Orthorhombic SnMoGe2 from first principles

SnMoGe2 was derived from SnSiGe2 (Pmc21; itself made from SiGe by substitution) by replacing Si by Pb, then replacing Pb by Mo.

How was it computed?
We optimised the atoms and lattice with plane-wave r2SCAN in our DFT code, keeping the symmetry. For comparison we relaxed it with PBEsol (our DFT code), the machine-learned potential PET-OMat-S and AM05 (VASP).

Computing times, on virtual CPUs of a shared AMD EPYC server
Method | k-points | One run
r2SCAN (our DFT code) | 8×5×5 | 74 s on 1 CPU
PBEsol (our DFT code) | 8×5×5 | 46 s on 1 CPU
AM05 (VASP) | 8×5×5 | not given
r2SCAN (our DFT code, second run) | 8×5×5 | 44 s on 1 CPU
HSE06 (our DFT code) | 7×4×4 | 2.6 min on 2 CPUs
PET-OMat-S | n/a | under 1 s on 1 CPU
One run is the wall time to compute the 8-atom cell from scratch, at fixed geometry with those k-points, plus any analysis of its bands, orbitals and charges, which differs between methods.

An atom moved by 1.1 Å as the cell relaxed, so its bonds may not be those that it was built with. The cell's proportions changed by 47% as it relaxed. A machine-learned potential finds that this structure, once disturbed, distorts and gains at least 209 meV per atom. The density of states is a broadened average over interpolated bands, and can be 20% or more from the value at the Fermi level itself.

What does the calculation predict?
Method | Formation energy (eV/atom) | Volume per atom (Å³) | Density of states at E_F (states/eV per atom) | Highest phonon at Γ (cm⁻¹)
r2SCAN | 0.340 | 20.52 | 0.19 | 273
PBEsol | 0.251 | 20.07 | 0.30 | 274
PET-OMat-S | 0.317 | 21.12 | n/a | 253
AM05 | 0.258 | 20.07 | 0.30 | n/a

It has no band gap in r2SCAN, and the states at the Fermi level are mainly Mo d.

What is known of its stability?
At 0 K, r2SCAN finds a vibration that is very soft or unstable. In r2SCAN it is unstable against its elements.

Where are the atoms?
The crystal is orthorhombic, Pmc21 (No. 26), with a = 3.607 Å, b = 8.326 Å, c = 5.465 Å. Its sites are Mo 2b (1/2, 0.160, 0.437); Ge 2b (1/2, 0.135, 0.937), 2a (0, 0.690, 0.191); Sn 2a (0, 0.357, 0.185).